Relaxed structures: WO3

In WO3, one O atom in 24 was replaced by H, N or F. All runs used one cell of 32 atoms, in which the atoms and the lattice relaxed.

H substituting for O in WO3 (Pm-3m), 1 in 24, relaxed in PBEsol (Quantum ESPRESSO):
{"group": "P4/mmm", "cell": {"a": 7.604, "c": 7.606}, "sites": [["H", "1a", 0, 0, 0], ["O", "1b", 0, 0, 0.5], ["O", "1c", 0.5, 0.5, 0], ["O", "1d", 0.5, 0.5, 0.5], ["O", "2e", 0, 0.5, 0.5], ["O", "2f", 0, 0.5, 0], ["O", "8s", 0, 0.2467, 0.2403], ["O", "8t", 0.2491, 0.5, 0.2505], ["W", "2g", 0, 0, 0.2535], ["W", "2h", 0.5, 0.5, 0.2501], ["W", "4i", 0, 0.5, 0.2488]]}

N substituting for O in WO3 (Pm-3m), 1 in 24, spin-polarized, relaxed in PBEsol (Quantum ESPRESSO):
{"group": "P4/mmm", "cell": {"a": 7.621, "c": 7.646}, "sites": [["N", "1a", 0, 0, 0], ["O", "1b", 0, 0, 0.5], ["O", "1c", 0.5, 0.5, 0], ["O", "1d", 0.5, 0.5, 0.5], ["O", "2e", 0, 0.5, 0.5], ["O", "2f", 0, 0.5, 0], ["O", "8s", 0, 0.2508, 0.2497], ["O", "8t", 0.25, 0.5, 0.2501], ["W", "2g", 0, 0, 0.2511], ["W", "2h", 0.5, 0.5, 0.25], ["W", "4i", 0, 0.5, 0.2498]]}

F substituting for O in WO3 (Pm-3m), 1 in 24, relaxed in PBEsol (Quantum ESPRESSO):
{"group": "P4/mmm", "cell": {"a": 7.605, "c": 7.66}, "sites": [["F", "1a", 0, 0, 0], ["O", "1b", 0, 0, 0.5], ["O", "1c", 0.5, 0.5, 0], ["O", "1d", 0.5, 0.5, 0.5], ["O", "2e", 0, 0.5, 0.5], ["O", "2f", 0, 0.5, 0], ["O", "8s", 0, 0.2474, 0.2482], ["O", "8t", 0.2494, 0.5, 0.2499], ["W", "2g", 0, 0, 0.2608], ["W", "2h", 0.5, 0.5, 0.25], ["W", "4i", 0, 0.5, 0.2495]]}
